GaAl2BAs4 (P3m1)

GaAl2BAs4 was built from GaAl2BN4 (P3m1; itself made from AlN by substitution) by replacing N by As.

How was it computed?
The geometry is from PBEsol (VASP, 520 eV cutoff) under symmetry constraints. Single-point runs followed with r2SCAN (VASP). Values from the machine-learned potential PET-MAD-S 1.6 follow a separate relaxation.

Computing times, on virtual CPUs of a shared server
Method | k-points | One run
PBEsol (VASP) | 8×8×2 | 74 s on 1 CPU
r2SCAN (VASP) | 8×8×2 | 3.6 min on 1 CPU
PET-MAD-S 1.6 | n/a | under 1 s on 1 CPU
One run is the wall time to compute the 8-atom cell from scratch, at fixed geometry with those k-points, plus any analysis of its bands, orbitals and charges, which differs between methods.

Where are the atoms?
Trigonal, P3m1 (No. 156), with a = 3.844 Å, c = 12.836 Å
B 1b (1/3, 2/3, 0.7568)
As 1b (1/3, 2/3, 0.4417), 1a (0, 0, 0.1800), 1b (1/3, 2/3, 0.9197), 1a (0, 0, 0.7066)
Al 1b (1/3, 2/3, 0.2510), 1a (0, 0, 0.5134)
Ga 1a (0, 0, 0.9907)

Al has 4 As at 2.40 to 2.48 Å; Ga has 4 As at 2.40 to 2.43 Å; B has 4 As at 2.09 to 2.31 Å.

What is known of its stability?
At 0 K, PET-MAD-S 1.6 finds no imaginary vibration in a supercell of 32 atoms.

What does the calculation predict?
Property | PBEsol | PET-MAD-S 1.6 | r2SCAN
Band gap (eV) | 0.05 | n/a | 0.27
Formation energy (eV/atom) | −0.132 | −0.277 | n/a
Volume per atom (Å³) | 20.53 | 20.59 | n/a
Bulk modulus (GPa) | n/a | 78 | n/a

The PBEsol gap is so narrow that the bands may be crossed or inverted. The hybrid HSE06@PBE in the program GPAW has no result, as it needs a gap in the underlying bands, and they have none.